Computed properties of TaCo3Si5 (Imm2)

TaCo3Si5 was built from TaNi3Si5 (Imm2; itself made from NiSi2 by substitution) by replacing Ni by Co.

VASP relaxed the cell in r2SCAN, with PBE PAW potentials (Si, Co, Ta_pv), a 450 eV cutoff, Gaussian smearing of 0.1 eV. A copy was also relaxed with PBEsol (VASP) and the machine-learned potential MACE-MPA-0.

Computing times, on virtual CPUs of a shared Intel Xeon server
Method | k-points | One run
r2SCAN (VASP) | 8×8×8 | 6.5 min on 2 CPUs
PBEsol (VASP) | 8×8×8 | 2.5 min on 1 CPU
MS-PBEl (VASP) | 8×8×8 | 7 min on 2 CPUs
MACE-MPA-0 | n/a | under 1 s on 1 CPU
One run is the wall time to compute the 9-atom cell from scratch, at fixed geometry with those k-points, plus any analysis of its bands, orbitals and charges, which differs between methods.

The properties listed below are for a state with no moment on Co. The density of states is a broadened average over interpolated bands, and can be 20% or more from the value at the Fermi level itself.

Orthorhombic, Imm2 (No. 44), with a = 3.804 Å, b = 11.600 Å, c = 5.484 Å
Si 4d (0, 0.3295, 0.255), 4d (0, 0.3326, 0.754), 2a (0, 0, 0.241)
Co 4d (0, 0.1699, 0.004), 2b (1/2, 0, 0.487)
Ta 2a (0, 0, 0.746)

At 0 K, MACE-MPA-0 finds no imaginary vibration in a supercell of 72 atoms.

Property | Method and value
Formation energy (eV/atom) | r2SCAN gives −0.376, PBEsol gives −0.519, MACE-MPA-0 gives −0.406
Volume per atom (Å³) | r2SCAN gives 13.44, PBEsol gives 13.38, MACE-MPA-0 gives 13.86
Bulk modulus (GPa) | MACE-MPA-0 gives 175
Density of states at E_F (states/eV per atom) | r2SCAN gives 0.37, PBEsol gives 0.40

It has no band gap in r2SCAN.